Relaxed structures: ZrMoTe8

One point defect at a time was put into ZrMoTe8: Mo vacancy; Te-on-Mo antisite. The perfect cell has 40 atoms. Its lattice was held, and the atoms relaxed.

ZrMoTe8 (P422), relaxed in PBE (VASP):
{"group": "P422", "cell": {"a": 6.586, "c": 7.039}, "sites": [["Mo", "1a", 0, 0, 0], ["Te", "8p", 0.1418, 0.3244, 0.2361], ["Zr", "1b", 0, 0, 0.5]]}

A neutral Mo vacancy in ZrMoTe8 (P422), 40-atom cell, relaxed in PBE (VASP):
{"group": "I422", "cell": {"a": 13.172, "c": 14.077}, "sites": [["Mo", "2b", 0, 0, 0.5], ["Mo", "4c", 0, 0.5, 0], ["Te", "16k", 0.0668, 0.3363, 0.8785], ["Te", "16k", 0.0679, 0.1502, 0.1255], ["Te", "16k", 0.0702, 0.1689, 0.6126], ["Te", "16k", 0.0766, 0.3393, 0.3836], ["Zr", "4d", 0, 0.5, 0.25], ["Zr", "4e", 0, 0, 0.2709]]}

A neutral Te-on-Mo antisite in ZrMoTe8 (P422), 40-atom cell, relaxed in PBE (VASP):
{"group": "I422", "cell": {"a": 13.172, "c": 14.077}, "sites": [["Mo", "2b", 0, 0, 0.5], ["Mo", "4c", 0, 0.5, 0], ["Te", "2a", 0, 0, 0], ["Te", "16k", 0.0706, 0.3372, 0.8802], ["Te", "16k", 0.072, 0.3379, 0.3821], ["Te", "16k", 0.0726, 0.1661, 0.6128], ["Te", "16k", 0.0727, 0.17, 0.1354], ["Zr", "4d", 0, 0.5, 0.25], ["Zr", "4e", 0, 0, 0.2692]]}
